Magnetic moments of Gd9W4Sb (P63/mmc)

The starting structure is that of Hf9W4As (P63/mmc), with Hf replaced by Gd, and As replaced by Sb.

VASP relaxed the atoms and the lattice in PBE+U, with PBE PAW potentials (Sb, Gd, W_sv), a 520 eV cutoff, Gaussian smearing of 0.1 eV, U = 6 eV on Gd f and 3×3×3 k-points along the computed cell's own vectors. The spins are collinear and spin–orbit coupling is left out, so no moment has an orbital part. An atom's moment is the part within a sphere round it, so the atoms' moments needn't add up to the cell's.

Computing times, on virtual CPUs of a shared Intel Xeon server
Method | k-points | Work | Runs | Total CPU time
PBE+U (VASP) | 3×3×3 | 1 cell of 28 atoms, relaxed | 3 | 86 h
A total includes any relaxation, mostly from another method's geometry, and further runs for band edges, spin states, other properties or references, whose cells and meshes can differ.

The PBE+U formation energy is against the pure elements, each relaxed by the same method, and has no fitted corrections. In a test on known compounds, such values lay typically 0.05 eV per atom from measured enthalpies, and over 0.18 in one case of ten.

The crystal is hexagonal, P63/mmc (No. 194), with a = 9.746 Å, c = 9.294 Å. These and the sites are of the conventional cell, and the computed one has 28 atoms.

Element | Site | Position | Spin moment in PBE+U (μB)
Sb | 2c | 1/3, 2/3, 1/4 | −0.04
Gd | 12k | 0.1869, 0.3738, 0.0493 | 7.06
Gd | 6h | 0.5378, 0.0756, 1/4 | 7.12
W | 2a | 0, 0, 0 | 0.01
W | 6h | 0.1868, 0.0934, 1/4 | 0.10

Net spin moment of the 28-atom cell: PBE+U gives 140.55 μB
Formation energy: PBE+U gives 0.091 eV/atom
Volume: PBE+U gives 27.30 Å³ per atom

In PBE+U the state given has parallel spins, and no gap or one of under 0.1 eV. Its spins started with sizes of 7 μB on Gd. The crystal was relaxed from a start with parallel spins. No other order was tried, so the true one is left open. The relaxation kept the symmetry of the atoms and their starting spins. Any distortions of under 0.02 Å were then averaged out.

As the formation energy is positive, the crystal is unstable against its elements in this method.